Hf2ZrCu (P4/mmm)

Hf2ZrCu was modelled from Hf2ZrRh (P4/mmm) by replacing Rh by Cu.

Structure relaxed by r2SCAN in our DFT code. Relaxed separately: PBEsol (our DFT code).

Computing times, on virtual CPUs of a shared AMD EPYC server
Method | k-points | One run
r2SCAN (our DFT code) | 11×11×5 | 36 s on 1 CPU
PBEsol (our DFT code) | 11×11×5 | 21 s on 1 CPU
rMGGAC (VASP) | 11×11×5 | not given
rSCAN (VASP) | 11×11×5 | not given
HSE06 (our DFT code) | 9×9×4 | 47 s on 4 CPUs
One run is the wall time to compute the 4-atom cell from scratch, at fixed geometry with those k-points, plus any analysis of its bands, orbitals and charges, which differs between methods.

The plasma energy is the unscreened one, from the bands' slopes on the Fermi surface, which was sampled on a fine grid of its own, and not on the k-mesh. It is not the plasmon's energy, which is shifted by transitions between bands. Among metals that have been measured, Drude fits to optical data mostly come within 10% of such values for simple and noble metals. They are up to about 40% lower for transition metals and their compounds, and lower still for strongly correlated ones. The mean over directions is a root mean square, and can be far from the value in any one direction: here the values in the basal plane and along c differ by a factor of up to 1.6. Spin-orbit coupling can matter with Hf: in tests on metals with 5d elements, it lowered the plasma energy by 5% typically and 17% at most. The resistivity is only the part that phonons cause in a perfect, ordered crystal, by the Boltzmann equation with harmonic phonons and no thermal expansion. In tests, half of 74 compounds measured 1.1 to 2 times r2SCAN's value, or 1.2 to 2.1 times PBEsol's, in part from their defects. A quarter measured more, carbides often several times as much, and a few about a third less than was computed. Spin-orbit coupling is left out, and can matter with Hf: in tests with Ta, W, Re, Ir and Pt, leaving it out put the resistivity 4 to 36% low. The mean over directions is the inverse of the mean conductivity, and is near a polycrystal's value.

data_Hf2ZrCu
_symmetry_space_group_name_H-M 'P4/mmm'
_symmetry_Int_Tables_number 123
_cell_length_a 3.17
_cell_length_b 3.17
_cell_length_c 7.833
_cell_angle_alpha 90
_cell_angle_beta 90
_cell_angle_gamma 90
loop_
_atom_site_label
_atom_site_fract_x
_atom_site_fract_y
_atom_site_fract_z
Zr1 0.5 0.5 0
Cu1 0.5 0.5 0.5
Hf1 0 0 0.2824

Formation energy (eV/atom): r2SCAN gives −0.071, PBEsol gives −0.086
Volume per atom (Å³): r2SCAN gives 19.68, PBEsol gives 19.07
Resistivity from phonons at 300 K (mean over directions), in μΩ cm: r2SCAN gives 48.1, PBEsol gives 41.1
Drude plasma energy (mean over directions), in eV: r2SCAN gives 3.08, PBEsol gives 3.50

It has no band gap in r2SCAN. It has none in HSE06 either.

At 0 K, r2SCAN finds no imaginary vibration in a supercell of 128 atoms.